Relaxed structures: SiC

In SiC, every C atom was replaced by Ge or Sn. Each began in the structure of SiC, and the atoms and the lattice relaxed within its symmetry.

SiSn (P3m1), relaxed in PBEsol (GPAW):
{"group": "P3m1", "cell": {"a": 4.232, "c": 17.327}, "sites": [["Si", "1a", 0, 0, 0.1999], ["Si", "1a", 0, 0, 0.6002], ["Si", "1b", "1/3", "2/3", 0.4006], ["Si", "1b", "1/3", "2/3", 0.9993], ["Si", "1c", "2/3", "1/3", 0.7998], ["Sn", "1a", 0, 0, 0.0495], ["Sn", "1a", 0, 0, 0.4506], ["Sn", "1b", "1/3", "2/3", 0.2501], ["Sn", "1b", "1/3", "2/3", 0.8498], ["Sn", "1c", "2/3", "1/3", 0.6501]]}
